Relaxed structures: In3Ga2P5

In In3Ga2P5, every P atom was replaced by N or As. Each began in the structure of In3Ga2P5, and the atoms and the lattice relaxed within its symmetry.

In3Ga2P5 (Imm2), relaxed in r2SCAN:
{"group": "Imm2", "cell": {"a": 4.037, "b": 20.203, "c": 5.745}, "sites": [["Ga", "4d", 0, 0.0974, 0.0006], ["In", "2b", 0, 0.5, 0.0009], ["In", "4d", 0, 0.3008, 0.0001], ["P", "2a", 0, 0, 0.2316], ["P", "4d", 0, 0.1936, 0.2344], ["P", "4d", 0, 0.4002, 0.2736]]}

In3Ga2N5 (Imm2), relaxed in PBEsol:
{"group": "Imm2", "cell": {"a": 3.37, "b": 16.906, "c": 4.815}, "sites": [["Ga", "4d", 0, 0.0971, 0.9992], ["In", "2b", 0, 0.5, 0.9999], ["In", "4d", 0, 0.3013, 0.9986], ["N", "2a", 0, 0, 0.7767], ["N", "4d", 0, 0.1918, 0.7705], ["N", "4d", 0, 0.4006, 0.7185]]}

In3Ga2As5 (Imm2), relaxed in r2SCAN:
{"group": "Imm2", "cell": {"a": 4.187, "b": 20.938, "c": 5.949}, "sites": [["As", "2b", 0, 0.5, 0.2332], ["As", "4d", 0, 0.0999, 0.2723], ["As", "4d", 0, 0.3061, 0.2353], ["Ga", "4d", 0, 0.4026, 0.0004], ["In", "2a", 0, 0, 0.0011], ["In", "4d", 0, 0.1993, 0.9998]]}

In3Ga2As5 (Imm2), held on the lattice of In3Ga2P5, relaxed in r2SCAN:
{"group": "Imm2", "cell": {"a": 4.037, "b": 20.203, "c": 5.745}, "sites": [["As", "2a", 0, 0, 0.7674], ["As", "4d", 0, 0.1931, 0.7649], ["As", "4d", 0, 0.4, 0.7272], ["Ga", "4d", 0, 0.0969, 0.0014], ["In", "2b", 0, 0.5, 0.9987], ["In", "4d", 0, 0.3001, 0.9984]]}

In3Ga2As5 (Imm2), held on the lattice of In3Ga2P5, relaxed in PBEsol:
{"group": "Imm2", "cell": {"a": 4.023, "b": 20.126, "c": 5.718}, "sites": [["As", "2a", 0, 0, 0.2333], ["As", "4d", 0, 0.1929, 0.2354], ["As", "4d", 0, 0.3998, 0.2724], ["Ga", "4d", 0, 0.0968, 0.998], ["In", "2b", 0, 0.5, 0.0016], ["In", "4d", 0, 0.2998, 0.0017]]}
